Orthorhombic ZrTiZn4 from first principles

The starting structure is a calculated one from the Alexandria database (agm005759741).

The DFT code relaxed the cell in r2SCAN, with the DFT code's soft PAW datasets, plane waves to 500 eV, Gaussian smearing of 0.1 eV. A copy was also relaxed with the hybrid HSE06.

Computing times, on virtual CPUs of a shared AMD EPYC server
Method | k-points | One run
r2SCAN | 13×9×5 | 41 s on 1 CPU
r2SCAN+D3(BJ) | 13×9×5 | 33 s on 1 CPU
HSE06 | 11×7×4 | 54 s on 4 CPUs
HSE03 | 11×7×4 | 50 s on 4 CPUs
One run is the wall time to compute the 6-atom cell from scratch, at fixed geometry with those k-points, plus any analysis of its bands, orbitals and charges, which differs between methods.

The plasma energy is the unscreened one, from the bands' slopes on the Fermi surface, which was sampled on a fine grid of its own, and not on the k-mesh. It is not the plasmon's energy, which is shifted by transitions between bands. Among metals that have been measured, Drude fits to optical data mostly come within 10% of such values for simple and noble metals. They are up to about 40% lower for transition metals and their compounds, and lower still for strongly correlated ones. The mean over directions is a root mean square. The product ρλ of resistivity and mean free path follows from the Fermi surface alone, which was sampled on a fine grid of its own, and not on the k-mesh. It assumes one mean free path λ for all electrons, and gives neither ρ nor λ by itself. The smaller it is, the less resistivity a thin film's or wire's surfaces add. As a guide to real films it is rough: among metals that have been measured, fits to resistivity against thickness match it for some, and are larger for most, at times tenfold. The mean over directions is a harmonic one. HSE06 tends to make a metal's bands too wide and its moments too large, so a GGA is often nearer to measurement.

data_ZrTiZn4
_symmetry_space_group_name_H-M 'Pmmm'
_symmetry_Int_Tables_number 47
_cell_length_a 3.035
_cell_length_b 4.265
_cell_length_c 7.409
_cell_angle_alpha 90
_cell_angle_beta 90
_cell_angle_gamma 90
loop_
_atom_site_label
_atom_site_fract_x
_atom_site_fract_y
_atom_site_fract_z
Ti1 0 0.5 0.5
Zn1 0.5 0 0.3391
Zn2 0.5 0.5 0.1741
Zr1 0 0 0

At 0 K, the machine-learned potential SevenNet-l3i5 finds no imaginary vibration in a supercell of 48 atoms.

Property | Method and value
Formation energy (eV/atom) | r2SCAN gives −0.265, HSE06 gives −0.211
Volume per atom (Å³) | r2SCAN gives 15.98, HSE06 gives 16.27
Drude plasma energy (mean over directions), in eV | r2SCAN gives 3.97
Resistivity times mean free path, ρλ (mean over directions), in 10⁻¹⁶ Ω m² | r2SCAN gives 11.9

It has no band gap in r2SCAN, and the states at the Fermi level are mainly Ti d and Zr d. It has none in HSE06 or HSE03 either.